Tetragonal Sr2GaNbN4 from first principles

This crystal was derived from Sr2GaVN4 (P4mm; itself made from SrTiN2 by substitution) by replacing V by Nb.

How was it computed?
We optimised the atoms and lattice with plane-wave PBEsol in VASP, keeping the symmetry. We then ran r2SCAN (VASP) and PBE (GPAW) on the result. For comparison we relaxed it with the machine-learned potential PET-OMat-S.

Computing times, on virtual CPUs of a shared server
Method | k-points | One run
PBEsol (VASP) | 10×10×5 | not given
PBE (GPAW) | 10×10×5 | 5.3 min on 2 CPUs
r2SCAN (VASP) | 10×10×5 | not given
PET-OMat-S | n/a | under 1 s on 1 CPU
One run is the wall time to compute the 8-atom cell from scratch, at fixed geometry with those k-points, plus any analysis of its bands, orbitals and charges, which differs between methods.

A machine-learned potential finds that this structure, once disturbed, distorts and gains at least 56 meV per atom.

Where are the atoms?
The crystal is tetragonal (P4mm). Its primitive cell in fractional coordinates:
a, b, c = 3.892, 3.892, 7.845 Å; α, β, γ = 90°, 90°, 90°
N 0 0 0.8284
N 0.5 0.5 0.1578
N 0 0.5 0.5039
N 0.5 0 0.5039
Nb 0 0 0.5904
Ga 0.5 0.5 0.3967
Sr 0 0 0.1662
Sr 0.5 0.5 0.8526

Sr has 5 N at 2.39 to 2.76 Å; Nb has 5 N at 1.87 to 2.06 Å; Ga has 5 N at 1.87 to 2.12 Å.

What does the calculation predict?
Property | Method and value
Band gap (eV) | PBEsol gives 0.30, r2SCAN gives 0.66, PBE gives 0.37
Formation energy (eV/atom) | PBEsol gives −0.922, PET-OMat-S gives −0.790
Volume per atom (Å³) | PBEsol gives 14.85, PET-OMat-S gives 15.51
Harmonic-mean hole mass (m_e) | r2SCAN gives 0.73, PBE gives 0.73

In PBEsol the gap is indirect; the valence edge is mainly N p; the conduction edge is mainly Nb d.

What is known of its stability?
At 0 K, PET-OMat-S finds it unstable, with imaginary vibration at the zone centre (down to 53i cm⁻¹).